Relaxed structures: TiVMoCo

In TiVMoCo, a fraction x of the Mo atoms was replaced by W. Every composition used one cell of 12 atoms with 3 of these sites, and the atoms and the lattice relaxed.

TiVMoCo (Imm2), relaxed in r2SCAN (our DFT code):
{"group": "Imm2", "cell": {"a": 4.239, "b": 4.242, "c": 5.997}, "sites": [["Co", "2b", 0, 0.5, 0.75], ["Mo", "2b", 0, 0.5, 0.25], ["Ti", "2a", 0, 0, 0.0001], ["V", "2a", 0, 0, 0.4999]]}

TiVMoCo (Imm2), relaxed in PBEsol (our DFT code):
{"group": "Imm2", "cell": {"a": 4.211, "b": 4.212, "c": 5.957}, "sites": [["Co", "2b", 0, 0.5, 0.7501], ["Mo", "2b", 0, 0.5, 0.25], ["Ti", "2a", 0, 0, 0], ["V", "2a", 0, 0, 0.4999]]}

TiVMoCo (Imm2), relaxed in vdW-DF2 (VASP):
{"group": "Imm2", "cell": {"a": 4.345, "b": 4.346, "c": 6.146}, "sites": [["Co", "2b", 0, 0.5, 0.7501], ["Mo", "2b", 0, 0.5, 0.25], ["Ti", "2a", 0, 0, 0], ["V", "2a", 0, 0, 0.4999]]}

TiVMoCo (Imm2), relaxed in r2SCAN+rVV10 (our DFT code):
{"group": "Imm2", "cell": {"a": 4.227, "b": 4.23, "c": 5.981}, "sites": [["Co", "2b", 0, 0.5, 0.75], ["Mo", "2b", 0, 0.5, 0.25], ["Ti", "2a", 0, 0, 0.0001], ["V", "2a", 0, 0, 0.4999]]}

TiVMoCo (Imm2), relaxed in HSE06 (our DFT code):
{"group": "Imm2", "cell": {"a": 4.226, "b": 4.229, "c": 5.979}, "sites": [["Co", "2b", 0, 0.5, 0.75], ["Mo", "2b", 0, 0.5, 0.25], ["Ti", "2a", 0, 0, 0], ["V", "2a", 0, 0, 0.5001]]}

TiVMoCo (Imm2), relaxed in HSEsol (our DFT code):
{"group": "Imm2", "cell": {"a": 4.191, "b": 4.193, "c": 5.929}, "sites": [["Co", "2b", 0, 0.5, 0.75], ["Mo", "2b", 0, 0.5, 0.25], ["Ti", "2a", 0, 0, 0], ["V", "2a", 0, 0, 0.5001]]}

Ti3V3Mo2WCo3 (Imm2), relaxed in PBEsol (our DFT code):
{"group": "Imm2", "cell": {"a": 4.217, "b": 12.653, "c": 5.966}, "sites": [["Co", "2b", 0, 0.5, 0.7503], ["Co", "4d", 0, 0.1664, 0.75], ["Mo", "4d", 0, 0.1669, 0.25], ["Ti", "2a", 0, 0, 0.0029], ["Ti", "4d", 0, 0.3326, 0.9986], ["V", "2a", 0, 0, 0.5005], ["V", "4d", 0, 0.3333, 0.4996], ["W", "2b", 0, 0.5, 0.25]]}

Ti3V3Mo2WCo3 (Imm2), relaxed in vdW-DF2 (VASP):
{"group": "Imm2", "cell": {"a": 4.351, "b": 13.052, "c": 6.154}, "sites": [["Co", "2b", 0, 0.5, 0.7503], ["Co", "4d", 0, 0.1665, 0.75], ["Mo", "4d", 0, 0.1669, 0.25], ["Ti", "2a", 0, 0, 0.0029], ["Ti", "4d", 0, 0.3326, 0.9986], ["V", "2a", 0, 0, 0.5009], ["V", "4d", 0, 0.3334, 0.4994], ["W", "2b", 0, 0.5, 0.25]]}

Ti3V3Mo2WCo3 (Imm2), relaxed in r2SCAN+rVV10 (our DFT code):
{"group": "Imm2", "cell": {"a": 4.233, "b": 12.704, "c": 5.989}, "sites": [["Co", "2b", 0, 0.5, 0.7504], ["Co", "4d", 0, 0.1661, 0.7499], ["Mo", "4d", 0, 0.167, 0.25], ["Ti", "2a", 0, 0, 0.0031], ["Ti", "4d", 0, 0.3326, 0.9986], ["V", "2a", 0, 0, 0.5007], ["V", "4d", 0, 0.3333, 0.4995], ["W", "2b", 0, 0.5, 0.25]]}

Ti3V3Mo2WCo3 (Imm2), relaxed in HSE06 (our DFT code):
{"group": "Imm2", "cell": {"a": 4.233, "b": 12.705, "c": 5.989}, "sites": [["Co", "2b", 0, 0.5, 0.2496], ["Co", "4d", 0, 0.166, 0.2502], ["Mo", "4d", 0, 0.167, 0.7501], ["Ti", "2a", 0, 0, 0.9963], ["Ti", "4d", 0, 0.3324, 0.0018], ["V", "2a", 0, 0, 0.4993], ["V", "4d", 0, 0.3331, 0.5004], ["W", "2b", 0, 0.5, 0.7499]]}

Ti3V3Mo2WCo3 (Imm2), relaxed in HSEsol (our DFT code):
{"group": "Imm2", "cell": {"a": 4.198, "b": 12.597, "c": 5.939}, "sites": [["Co", "2b", 0, 0.5, 0.7503], ["Co", "4d", 0, 0.1661, 0.7498], ["Mo", "4d", 0, 0.167, 0.25], ["Ti", "2a", 0, 0, 0.0036], ["Ti", "4d", 0, 0.3324, 0.9982], ["V", "2a", 0, 0, 0.5006], ["V", "4d", 0, 0.3331, 0.4997], ["W", "2b", 0, 0.5, 0.25]]}

Ti3V3MoW2Co3 (Imm2), relaxed in PBEsol (our DFT code):
{"group": "Imm2", "cell": {"a": 4.223, "b": 12.669, "c": 5.974}, "sites": [["Co", "2b", 0, 0.5, 0.2502], ["Co", "4d", 0, 0.1669, 0.2498], ["Mo", "2b", 0, 0.5, 0.75], ["Ti", "2a", 0, 0, 0.0029], ["Ti", "4d", 0, 0.3341, 0.9985], ["V", "2a", 0, 0, 0.5007], ["V", "4d", 0, 0.3334, 0.4998], ["W", "4d", 0, 0.1664, 0.75]]}

TiVWCo (Imm2), relaxed in r2SCAN (our DFT code):
{"group": "Imm2", "cell": {"a": 4.256, "b": 4.256, "c": 6.019}, "sites": [["Co", "2b", 0, 0.5, 0.75], ["Ti", "2a", 0, 0, 0], ["V", "2a", 0, 0, 0.5001], ["W", "2b", 0, 0.5, 0.25]]}

TiVWCo (Imm2), relaxed in PBEsol (our DFT code):
{"group": "Imm2", "cell": {"a": 4.229, "b": 4.229, "c": 5.981}, "sites": [["Co", "2b", 0, 0.5, 0.75], ["Ti", "2a", 0, 0, 0], ["V", "2a", 0, 0, 0.5], ["W", "2b", 0, 0.5, 0.25]]}

TiVWCo (Imm2), relaxed in r2SCAN+rVV10 (our DFT code):
{"group": "Imm2", "cell": {"a": 4.244, "b": 4.244, "c": 6.003}, "sites": [["Co", "2b", 0, 0.5, 0.25], ["Ti", "2a", 0, 0, 0], ["V", "2a", 0, 0, 0.4999], ["W", "2b", 0, 0.5, 0.75]]}

TiVWCo (Imm2), relaxed in HSE06 (our DFT code):
{"group": "Imm2", "cell": {"a": 4.247, "b": 4.249, "c": 6.008}, "sites": [["Co", "2b", 0, 0.5, 0.75], ["Ti", "2a", 0, 0, 0], ["V", "2a", 0, 0, 0.5], ["W", "2b", 0, 0.5, 0.25]]}

TiVWCo (Imm2), relaxed in HSEsol (our DFT code):
{"group": "Imm2", "cell": {"a": 4.212, "b": 4.213, "c": 5.958}, "sites": [["Co", "2b", 0, 0.5, 0.75], ["Ti", "2a", 0, 0, 0], ["V", "2a", 0, 0, 0.5], ["W", "2b", 0, 0.5, 0.25]]}
